Computed properties of NaHSe (Ama2)

NaHSe was derived from AgHS (Aem2) by replacing Ag by Na, then replacing S by Se, then relaxing it anew from a structure of space group Ama2.

VASP relaxed the cell in rev-vdW-DF2, with PBE PAW potentials (H, Na_pv, Se), a 520 eV cutoff, Gaussian smearing of 0.02 eV. That geometry also served for the hybrid HSE06+D3(BJ) (VASP). A copy was also relaxed with r2SCAN+D3(BJ) (VASP).

Computing times, on virtual CPUs of a shared Intel Xeon server
Method | k-points | One run
rev-vdW-DF2 (VASP) | 4×5×5 | 61 s on 1 CPU
r2SCAN+D3(BJ) (VASP) | 4×5×5 | 78 s on 1 CPU
M06-HF (VASP) | 2×3×3 | 2.7 min on 1 CPU
HSE06+D3(BJ) (VASP) | 4×4×4 | 60 s on 12 CPUs
RPA@r2SCAN (VASP) | n/a | 34 min on 16 CPUs
HSE06+BSE (VASP) | 4×6×6 | 5.9 min on 16 CPUs
One run is the wall time to compute the 6-atom cell from scratch, at fixed geometry with those k-points, plus any analysis of its bands, orbitals and charges, which differs between methods. Semilocal runs correct the energies, forces and stresses of HSE06+D3(BJ) (VASP) for a coarse k-mesh, and a single run's time leaves them out. The time of a method with +BSE in its name includes its semilocal bands and screening, but not the run whose gap it borrows. The RPA's time for a cell covers about twenty starts of its program, on the primitive cell and several k-meshes, which count as one run.

The cell's proportions changed by 67% as it relaxed. Optical values are for the mean permittivity over polarisations, from direct transitions, broadened by 0.1 eV or more, and lack excitons, local fields and phonons. They have a k-mesh of their own (10×12×12), which can leave them a few per cent off. For HSE06+D3(BJ) they come from the transitions of rev-vdW-DF2, all moved by the difference between the direct gaps, which can jump by a few tenths of an eV where that gap changes its k-point or its bands. The onset of absorption is not the band gap. In tests on known crystals, it was typically 23% too low in PBEsol and 8% too low in r2SCAN, but 9% too high with the hybrid HSE06. The HSE06+D3(BJ) k-mesh is coarse, which can put its gap about 0.05 eV off.

Band gap (eV): rev-vdW-DF2 gives 2.21, HSE06+D3(BJ) gives 3.36, r2SCAN+D3(BJ) gives 2.91
Formation energy (eV/atom): rev-vdW-DF2 gives −0.573, r2SCAN+D3(BJ) gives −0.709
Volume per atom (Å³): rev-vdW-DF2 gives 22.57, r2SCAN+D3(BJ) gives 20.97
Onset of strong absorption (10 per μm), in eV: rev-vdW-DF2 gives 3.83, HSE06+D3(BJ) gives 4.32, r2SCAN+D3(BJ) gives 4.65

In rev-vdW-DF2 the gap is direct; the valence edge is mainly Se p; the conduction edge is mainly Se s and Na s. M06-HF typically makes a semiconductor's gap 4.5 eV too wide. The hybrid M06-HF in the program VASP disagrees on the band gap, giving 8.18 eV. The machine-learned potential PET-OMAD-S+D3(BJ) has no result, as it relaxes the crystal to another structure. Excitons were added by the Bethe-Salpeter equation (HSE06+BSE, in VASP), on r2SCAN bands moved rigidly to the gap of HSE06+D3(BJ). In tests, such excitons' binding energies lay 10 to 90% above those of published calculations. The ions are held still. In a polar crystal their screening weakens the real binding, at times severalfold if it is well under 1 eV. The equation's k-mesh and limited bands can put its refractive index 5% off, or 10% near the absorption edge. HSE06's gap is often 1 to 3 eV too narrow in a wide-gap crystal, and about 1 eV in a thin film, which puts the excitons too low by as much, and an index up to 15% too high. In HSE06+BSE, the lowest direct exciton's binding energy is 0.76 eV, the lowest bright exciton's energy is 2.61 eV and the mean refractive index at 589 nm is 2.16. The binding energy counts from the smallest direct gap, and that exciton is bright.

At 0 K, rev-vdW-DF2 finds no imaginary vibration at the zone centre. The RPA's numerical error is about 5 meV per atom in a crystal with a clear gap and 15 in one without, or at times three times that, so it doesn't resolve smaller differences. In RPA@r2SCAN (VASP), at the rev-vdW-DF2 geometry and so with some strain energy, this crystal's formation energy from the elements is −0.715 eV/atom, and another structure, of space group P4/nmm, lies 13 meV/atom higher.

The crystal is orthorhombic (Ama2). Its primitive cell in extended XYZ format, in Å:
6
Lattice="7.8933 0 0 0 3.6811 2.3298 0 -3.6811 2.3298" pbc="T T T"
H 1.973 1.04 2.457
H 5.92 -1.04 2.457
Se 1.973 1.812 1.179
Se 5.92 -1.812 1.179
Na 0 0 4.639
Na 3.947 0 4.639